Relaxed structures: Ca3YIn12

One point defect at a time was put into Ca3YIn12: In vacancy (site 2 of 5); Ca interstitial. The perfect cell has 32 atoms. Its lattice was held, and the atoms relaxed.

Ca3YIn12 (P4/mmm), relaxed in r2SCAN:
{"group": "P4/mmm", "cell": {"a": 4.675, "c": 18.58}, "sites": [["Ca", "1a", 0, 0, 0], ["Ca", "2g", 0, 0, 0.2524], ["In", "1c", 0.5, 0.5, 0], ["In", "1d", 0.5, 0.5, 0.5], ["In", "2h", 0.5, 0.5, 0.2514], ["In", "4i", 0, 0.5, 0.1259], ["In", "4i", 0, 0.5, 0.3764], ["Y", "1b", 0, 0, 0.5]]}

Ca3YIn12 (P4/mmm), relaxed in PBEsol:
{"group": "P4/mmm", "cell": {"a": 4.624, "c": 18.386}, "sites": [["Ca", "1a", 0, 0, 0], ["Ca", "2g", 0, 0, 0.2525], ["In", "1c", 0.5, 0.5, 0], ["In", "1d", 0.5, 0.5, 0.5], ["In", "2h", 0.5, 0.5, 0.2514], ["In", "4i", 0, 0.5, 0.1259], ["In", "4i", 0, 0.5, 0.3765], ["Y", "1b", 0, 0, 0.5]]}

A neutral In vacancy (site 2 of 5) in Ca3YIn12 (P4/mmm), 32-atom cell, relaxed in r2SCAN:
{"group": "I4/mmm", "cell": {"a": 6.611, "c": 37.161}, "sites": [["Ca", "4d", 0, 0.5, 0.25], ["Ca", "8g", 0, 0.5, 0.1237], ["In", "2a", 0, 0, 0], ["In", "4e", 0, 0, 0.1158], ["In", "4e", 0, 0, 0.2536], ["In", "4e", 0, 0, 0.3728], ["In", "16m", 0.237, 0.237, 0.4396], ["In", "16m", 0.2424, 0.2424, 0.1868], ["Y", "4c", 0, 0.5, 0]]}

A neutral In vacancy (site 2 of 5) in Ca3YIn12 (P4/mmm), 32-atom cell, relaxed in PBEsol:
{"group": "I4/mmm", "cell": {"a": 6.54, "c": 36.773}, "sites": [["Ca", "4d", 0, 0.5, 0.25], ["Ca", "8g", 0, 0.5, 0.1235], ["In", "2a", 0, 0, 0], ["In", "4e", 0, 0, 0.1171], ["In", "4e", 0, 0, 0.2527], ["In", "4e", 0, 0, 0.3738], ["In", "16m", 0.2387, 0.2387, 0.4398], ["In", "16m", 0.2443, 0.2443, 0.1867], ["Y", "4c", 0, 0.5, 0]]}

A neutral Ca interstitial in Ca3YIn12 (P4/mmm), 32-atom cell, relaxed in r2SCAN:
33
Lattice="-4.6748 4.6748 0 -4.6748 -4.6748 0 4.6748 0 18.5805" pbc="T T T"
In -2.525 2.337 0.136
Ca -4.802 -0.12 0.318
Ca -0.128 0.12 0.318
In -2.376 -2.337 0.413
In -7.126 -0.074 2.536
In -2.452 0.074 2.536
In -4.67 2.337 2.471
In -4.901 -2.337 2.554
In -2.452 -2.337 4.602
Ca -4.779 0.023 4.745
Ca -0.104 -0.023 4.745
In -2.424 2.337 4.881
In -4.672 -2.337 6.921
In -4.854 2.337 6.945
In -2.426 -0.095 6.953
In -7.101 0.095 6.953
In -2.417 2.337 8.965
Y -4.749 -0.001 9.161
Y -0.074 0.001 9.161
In -2.411 -2.337 9.337
In 0.182 -2.337 11.418
In 2.282 -0.244 11.448
In -2.393 0.244 11.448
In -0.287 2.337 11.405
In -2.427 -2.337 12.699
Ca -0.031 -0.113 13.886
Ca -4.706 0.113 13.886
In -2.253 2.337 13.947
In -2.181 -2.337 15.344
In 0.355 -2.337 16.461
Ca -0.289 2.337 16.508
In 2.197 -0.112 16.632
In -2.478 0.112 16.632

A neutral Ca interstitial in Ca3YIn12 (P4/mmm), 32-atom cell, relaxed in PBEsol:
33
Lattice="-4.6244 4.6244 0 -4.6244 -4.6244 0 4.6244 0 18.3865" pbc="T T T"
In -2.474 2.312 0.127
Ca -4.74 -0.104 0.317
Ca -0.116 0.104 0.317
In -2.346 -2.312 0.421
In -4.821 -2.312 2.524
In -7.039 -0.072 2.509
In -2.414 0.072 2.509
In -4.617 2.312 2.455
In -2.413 -2.312 4.561
Ca -4.718 0.02 4.697
Ca -0.094 -0.02 4.697
In -2.391 2.312 4.821
In -4.621 -2.312 6.852
In -2.395 -0.089 6.879
In -7.019 0.089 6.879
In -4.792 2.312 6.873
In -2.389 2.312 8.871
Y -4.696 -0.001 9.065
Y -0.071 0.001 9.065
In -2.383 -2.312 9.233
In 0.173 -2.312 11.294
In 2.252 -0.239 11.315
In -2.372 0.239 11.315
In -0.295 2.312 11.28
In -2.412 -2.312 12.55
Ca -0.04 -0.107 13.742
Ca -4.665 0.107 13.742
In -2.252 2.312 13.814
In -2.187 -2.312 15.169
In 0.307 -2.312 16.334
Ca -0.294 2.312 16.342
In 2.173 -0.12 16.454
In -2.451 0.12 16.454
